SnWO5 (Amm2)

This crystal was built from TiWO5 (Pm; itself made from Ta2O5 by substitution) by replacing Ti by Sn.

PBE: plane-wave DFT, gave the structure
SevenNet-0: machine-learned potential, relaxed for itself
r2SCAN: meta-GGA DFT, relaxed for itself

Computing times, on virtual CPUs of a shared Intel Xeon (Granite Rapids) server
Method | k-points | One run
PBE | 9×9×9 | 2.2 min on 1 CPU
r2SCAN | 9×9×9 | 3 min on 1 CPU
SevenNet-0 | n/a | under 1 s on 1 CPU
One run is the wall time to compute the 7-atom cell from scratch, at fixed geometry with those k-points, plus any analysis of its bands, orbitals and charges, which differs between methods.

A machine-learned potential finds that this structure, once disturbed, distorts and gains at least 8 meV per atom. Spin-orbit coupling is left out of the properties listed below, though the crystal holds W.

Property | PBE | SevenNet-0 | r2SCAN
Band gap (eV) | 0.12 | n/a | 0.29
Formation energy (eV/atom) | −1.764 | n/a | −1.936
Volume per atom (Å³) | 14.39 | 14.62 | 13.92

At 0 K, SevenNet-0 finds it unstable, with imaginary vibration at the zone centre (down to 60i cm⁻¹).

data_SnWO5
_symmetry_space_group_name_H-M 'Amm2'
_symmetry_Int_Tables_number 38
_cell_length_a 3.832
_cell_length_b 3.813
_cell_length_c 13.796
_cell_angle_alpha 90
_cell_angle_beta 90
_cell_angle_gamma 90
loop_
_atom_site_label
_atom_site_fract_x
_atom_site_fract_y
_atom_site_fract_z
O1 0.5 0 0.121
O2 0.5 0 0.8506
O3 0 0 0.705
O4 0 0 0.3346
O5 0 0 0.9865
Sn1 0 0 0.1444
W1 0 0 0.8578

Sn has 5 O at 1.94 to 2.18 Å; W has 6 O at 1.78 to 2.11 Å.